Hf4NiSi (P4/mcc)

The starting structure is that of Hf4CoP (P4/mcc), with Co replaced by Ni, and P replaced by Si.

VASP relaxed the atoms and the lattice in PBE, with PBE PAW potentials (Si, Ni_pv, Hf_pv), a 520 eV cutoff, Gaussian smearing of 0.1 eV and 4×4×5 k-points along the computed cell's own vectors. The spins are collinear and spin–orbit coupling is left out, so no moment has an orbital part. An atom's moment is the part within a sphere round it, so the atoms' moments needn't add up to the cell's.

Computing times, on virtual CPUs of a shared server
Method | k-points | Work | Runs | Total CPU time
PBE (VASP) | 4×4×5 | 1 cell of 12 atoms, relaxed | 6 | 9.8 h
A total includes any relaxation, mostly from another method's geometry, and further runs for band edges, spin states, other properties or references, whose cells and meshes can differ.

The PBE formation energy is against the pure elements, each relaxed by the same method, and has no fitted corrections. In a test on known compounds, such values lay typically 0.05 eV per atom from measured enthalpies, and over 0.18 in one case of ten. It doesn't show whether the crystal is stable against other compounds.

Property | Method and value
Net spin moment of the 12-atom cell | PBE gives 0.00 μB
Formation energy | PBE gives −0.511 eV/atom
Volume | PBE gives 18.36 Å³ per atom

In PBE the state given has no atom with a moment of 0.1 μB or more, and no gap or one of under 0.1 eV. Its spins started with sizes of 1.5 μB on Ni. The crystal was first relaxed from a start with parallel spins, and two other patterns of signs were then tried at that geometry. Both ended with much the same moments as the first. An order that wasn't tried may lie lower. The relaxation kept the symmetry of the atoms and their starting spins. Any distortions of under 0.02 Å were then averaged out.

The crystal is tetragonal (P4/mcc). Its 12-atom cell in POSCAR format:
Hf4NiSi
1.0
6.525 0 0
0 6.525 0
0 0 5.1752
Si Ni Hf
2 2 8
Direct
0.5 0.5 0.25
0.5 0.5 0.75
0 0 0.25
0 0 0.75
0.1546 0.6636 0.5
0.8454 0.3364 0.5
0.6636 0.8454 0.5
0.3364 0.1546 0.5
0.1546 0.3364 0
0.8454 0.6636 0
0.6636 0.1546 0
0.3364 0.8454 0

Spin moments in μB, in the same order of atoms:
PBE: 0.00 0.00 0.00 0.00 0.00 0.00 0.00 0.00 0.00 0.00 0.00 0.00